Ca2Ir2Al7Cd (P2/m)

Ca2Ir2Al7Cd was derived from BaIrIn4 (Pmma) by replacing 87.5% of the In by Al in an ordered pattern, then replacing In by Cd, then replacing Ba by Ca.

Method
We optimised the atoms and lattice with plane-wave r2SCAN, keeping the symmetry. For comparison we relaxed it with PBEsol and the machine-learned potential PET-MAD-S 1.6.

Computing times, on virtual CPUs of a shared Intel Xeon server
Method | k-points | One run
r2SCAN | 4×7×4 | 2.4 min on 1 CPU
PBEsol | 4×7×4 | 86 s on 1 CPU
HSE06 | 4×7×4 | 1.7 min on 4 CPUs
PET-MAD-S 1.6 | n/a | under 1 s on 1 CPU
One run is the wall time to compute the 12-atom cell from scratch, at fixed geometry with those k-points, plus any analysis of its bands, orbitals and charges, which differs between methods.

The density of states is a broadened average over interpolated bands, and can be 20% or more from the value at the Fermi level itself.

Structure
The crystal is monoclinic (P2/m). Its primitive cell in extended XYZ format, in Å:
12
Lattice="8.1314 0 0.2191 0 4.0577 0 0.2202 0 7.0527" pbc="T T T"
Al 0 0 0
Al 1.894 2.029 0.251
Al 6.458 2.029 7.021
Al 0.667 2.029 4.902
Al 7.685 2.029 2.369
Al 3.531 2.029 4.888
Al 4.82 2.029 2.384
Cd 4.066 0 0.11
Ca 2.081 0 2.704
Ca 6.27 0 4.568
Ir 2.134 0 5.644
Ir 6.218 0 1.628

Properties
Property | r2SCAN | PBEsol | PET-MAD-S 1.6
Formation energy (eV/atom) | −0.549 | −0.490 | −0.545
Volume per atom (Å³) | 19.38 | 19.04 | 19.47
Bulk modulus (GPa) | n/a | 82 | 78
Density of states within 0.4 eV of E_F (states/eV per atom) | 0.32 | 0.37 | n/a
Shear modulus (GPa) | n/a | 43 | 50
Debye temperature from elasticity (K) | n/a | 345 | 370
Highest phonon at Γ (cm⁻¹) | n/a | 470 | 464

It has no band gap in r2SCAN, and the states at the Fermi level are mainly Al p. It has none in HSE06 either.

Stability
At 0 K, PBEsol finds no imaginary vibration at the zone centre.